Monoclinic BiSb5As6 from first principles

This crystal was modelled from SbAs (C2/m; itself made from Sb by substitution) by replacing 16.7% of the Sb by Bi in an ordered pattern.

PBE: plane-wave DFT, gave the structure
SevenNet-l3i5: machine-learned potential, relaxed for itself

Computing times, on virtual CPUs of a shared Intel Xeon (Granite Rapids) server
Method | k-points | One run
PBE | 5×5×5 | 6.1 min on 1 CPU
SevenNet-l3i5 | n/a | under 1 s on 1 CPU
One run is the wall time to compute the 12-atom cell from scratch, at fixed geometry with those k-points, plus any analysis of its bands, orbitals and charges, which differs between methods.

The density of states is a broadened average over interpolated bands, and can be 20% or more from the value at the Fermi level itself.

data_BiSb5As6
_symmetry_space_group_name_H-M 'Cm'
_symmetry_Int_Tables_number 8
_cell_length_a 7.872
_cell_length_b 12.394
_cell_length_c 7.118
_cell_angle_alpha 90
_cell_angle_beta 108.71
_cell_angle_gamma 90
loop_
_atom_site_label
_atom_site_fract_x
_atom_site_fract_y
_atom_site_fract_z
As1 0.3381 0 0.6012
As2 0.3311 0.3339 0.604
As3 0.6595 0 0.4042
As4 0.1701 0.1669 0.3972
Bi1 0.856 0 0.1359
Sb1 0.3553 0.1667 0.132
Sb2 0.1504 0 0.8652
Sb3 0.1415 0.3301 0.8635

At 0 K, SevenNet-l3i5 finds no imaginary vibration at the zone centre. In PBE it is unstable against its elements.

Property | PBE | SevenNet-l3i5
Formation energy (eV/atom) | 0.037 | 0.042
Volume per atom (Å³) | 27.41 | 28.30
Bulk modulus (GPa) | n/a | 27
Density of states within 0.4 eV of E_F (states/eV per atom) | 0.18 | n/a

It has no band gap in PBE, and the states at the Fermi level are mainly As p and Sb p.